Lu6ZnIn2 (P-62m)

This crystal was built from Y6PdIn2 (P-62m) by replacing Y by Lu, then replacing Pd by Zn.

We optimised the atoms and lattice with plane-wave r2SCAN in VASP, keeping the symmetry. For comparison we relaxed it with PBEsol (GPAW) and the machine-learned potential PET-OMat-S.

Computing times, on virtual CPUs of a shared Intel Xeon server
Method | k-points | One run
r2SCAN (VASP) | 4×4×8 | not given
r2SCAN (GPAW) | 4×4×8 | 24 min on 8 CPUs
PBEsol (GPAW) | 4×4×8 | 3.6 min on 6 CPUs
PET-OMat-S | n/a | under 1 s on 1 CPU
One run is the wall time to compute the 9-atom cell from scratch, at fixed geometry with those k-points, plus any analysis of its bands, orbitals and charges, which differs between methods.

The density of states is a broadened average over interpolated bands, and can be 20% or more from the value at the Fermi level itself.

The crystal is hexagonal (P-62m). Its primitive cell in fractional coordinates:
a, b, c = 8.491, 8.491, 3.742 Å; α, β, γ = 90°, 90°, 120°
Lu 0.389 0 0
Lu 0.611 0.611 0
Lu 0 0.389 0
Lu 0.7387 0 0.5
Lu 0.2613 0.2613 0.5
Lu 0 0.7387 0.5
Zn 0 0 0
In 0.3333 0.6667 0.5
In 0.6667 0.3333 0.5

Property | Method and value
Formation energy (eV/atom) | r2SCAN gives −0.340, PBEsol gives −0.272, PET-OMat-S gives −0.267
Volume per atom (Å³) | r2SCAN gives 25.96, PBEsol gives 24.72, PET-OMat-S gives 26.24
Bulk modulus (GPa) | PET-OMat-S gives 55
Density of states at E_F (states/eV per atom) | r2SCAN gives 1.21, PBEsol gives 1.41

It has no band gap in r2SCAN, and the states at the Fermi level are mainly Lu d.

At 0 K, PET-OMat-S finds a vibration that is very soft or unstable.